Relaxed structures: PbSe

One point defect at a time was put into PbSe: Se vacancy; Pb vacancy. The perfect cell has 32 atoms. Its lattice was held, and the atoms relaxed.

A neutral Se vacancy in PbSe (Fm-3m), 32-atom cell, relaxed in PBE (Quantum ESPRESSO):
{"group": "Im-3m", "cell": {"a": 12.428}, "sites": [["Pb", "8c", 0.25, 0.25, 0.25], ["Pb", "12d", 0, 0.25, 0.5], ["Pb", "12e", 0, 0, 0.2452], ["Se", "6b", 0, 0, 0.5], ["Se", "24h", 0, 0.2496, 0.2496]]}

A neutral Pb vacancy in PbSe (Fm-3m), 32-atom cell, spin-polarized, relaxed in PBEsol (VASP):
{"group": "Im-3m", "cell": {"a": 12.19}, "sites": [["Pb", "6b", 0, 0, 0.5], ["Pb", "24h", 0, 0.2462, 0.2462], ["Se", "8c", 0.25, 0.25, 0.25], ["Se", "12d", 0, 0.25, 0.5], ["Se", "12e", 0, 0, 0.2521]]}
